Trigonal Ag2InSnSb2 from first principles

Ag2InSnSb2 was derived from Au2InSnSb2 (R3m; itself made from AuIn2 by substitution) by replacing Au by Ag.

How was it computed?
Our DFT code relaxed the cell in PBEsol, with our DFT code's soft PAW datasets, plane waves to 420 eV, Gaussian smearing of 0.1 eV. A copy was also relaxed with the hybrid HSE06 (our DFT code) and the machine-learned potential PET-OMat-S.

Computing times, on virtual CPUs of a shared AMD EPYC server
Method | k-points | One run
PBEsol (our DFT code) | 9×9×9 | 67 s on 1 CPU
r2SCAN (VASP) | 9×9×9 | not given
HSE06 (our DFT code) | 7×7×7 | 56 s on 8 CPUs
RPA@r2SCAN (VASP) | n/a | not given
PET-OMat-S | n/a | under 1 s on 1 CPU
One run is the wall time to compute the 6-atom cell from scratch, at fixed geometry with those k-points, plus any analysis of its bands, orbitals and charges, which differs between methods. The RPA's time for a cell covers about twenty starts of its program, on the primitive cell and several k-meshes, which count as one run.

HSE06 tends to make a metal's bands too wide and its moments too large, so a GGA is often nearer to measurement. The density of states is a broadened average over interpolated bands, and can be 20% or more from the value at the Fermi level itself. A review of the runs doubts the density of states, formation energy and volume per atom from OFR2 (VASP), as this method may have relaxed the cell to another structure than the given one.

Where are the atoms?
data_Ag2InSnSb2
_symmetry_space_group_name_H-M 'R3m'
_symmetry_Int_Tables_number 160
_cell_length_a 4.856
_cell_length_b 4.856
_cell_length_c 22.014
_cell_angle_alpha 90
_cell_angle_beta 90
_cell_angle_gamma 120
loop_
_atom_site_label
_atom_site_fract_x
_atom_site_fract_y
_atom_site_fract_z
In1 0 0 0.8724
Sn1 0 0 0.6268
Sb1 0 0 0.1321
Sb2 0 0 0.3688
Ag1 0 0 0.0016
Ag2 0 0 0.4983

What does the calculation predict?
Formation energy (eV/atom): PBEsol gives 0.041, HSE06 gives 0.085, PET-OMat-S gives 0.042
Volume per atom (Å³): PBEsol gives 24.98, HSE06 gives 25.81, PET-OMat-S gives 26.46
Bulk modulus (GPa): PBEsol gives 66, HSE06 gives 59, PET-OMat-S gives 51
Density of states at E_F (states/eV per atom): PBEsol gives 0.43, HSE06 gives 0.32

It has no band gap in PBEsol. It has none in HSE06 either. r2SCAN in our DFT code has no result, as it relaxes the parent to another structure. OFR2 in the program VASP has no result, as it relaxes the crystal to another structure.

What is known of its stability?
At 0 K, PBEsol finds no imaginary vibration at the zone centre. In PBEsol it is unstable against its elements. The RPA's numerical error is about 5 meV per atom in a crystal with a clear gap and 15 in one without, or at times three times that, so it doesn't resolve smaller differences. In RPA@r2SCAN (VASP), at the PBEsol geometry and so with some strain energy, this crystal's formation energy from the elements is 0.116 eV/atom.